HfCuZn6 (P4/mmm)

HfCuZn6 was modelled from MnCuZn6 (P4/mmm) by replacing Mn by Hf.

Our DFT code relaxed the cell in r2SCAN, with our DFT code's soft PAW datasets, plane waves to 500 eV, Gaussian smearing of 0.1 eV. A copy was also relaxed with the hybrid HSE06 (our DFT code), PBEsol (our DFT code) and the machine-learned potential SevenNet-0.

Computing times, on virtual CPUs of a shared Intel Xeon server
Method | k-points | One run
r2SCAN (our DFT code) | 9×9×5 | 94 s on 1 CPU
PBEsol (our DFT code) | 9×9×5 | 70 s on 1 CPU
TASK (VASP) | 9×9×5 | not given
r2SCAN+rVV10 (our DFT code) | 9×9×5 | 57 s on 1 CPU
HSE06 (our DFT code) | 7×7×4 | 75 s on 4 CPUs
HISS (our DFT code) | 7×7×4 | 66 s on 4 CPUs
SevenNet-0 | n/a | under 1 s on 1 CPU
One run is the wall time to compute the 8-atom cell from scratch, at fixed geometry with those k-points, plus any analysis of its bands, orbitals and charges, which differs between methods.

HSE06 tends to make a metal's bands too wide and its moments too large, so a GGA is often nearer to measurement. The density of states is a broadened average over interpolated bands, and can be 20% or more from the value at the Fermi level itself.

The crystal is tetragonal, P4/mmm (No. 123), with a = 4.106 Å, c = 6.897 Å. Its sites are Hf 1a (0, 0, 0); Cu 1b (0, 0, 1/2); Zn 1c (1/2, 1/2, 0), 1d (1/2, 1/2, 1/2), 4i (0, 1/2, 0.273).

Property | r2SCAN | HSE06 | PBEsol | SevenNet-0
Formation energy (eV/atom) | −0.123 | −0.103 | −0.122 | −0.129
Volume per atom (Å³) | 14.53 | 15.15 | 14.32 | 15.30
Bulk modulus (GPa) | n/a | 97 | 115 | 107
Density of states at E_F (states/eV per atom) | 0.27 | 0.25 | 0.28 | n/a
Shear modulus (GPa) | n/a | 47 | 48 | 20
Debye temperature from elasticity (K) | n/a | 311 | 315 | 205
Highest phonon at Γ (cm⁻¹) | 209 | 198 | 210 | 170

It has no band gap in r2SCAN, and the states at the Fermi level are mainly Hf d and Zn p. It has none in HSE06 or HISS either.

At 0 K, r2SCAN finds no imaginary vibration at the zone centre.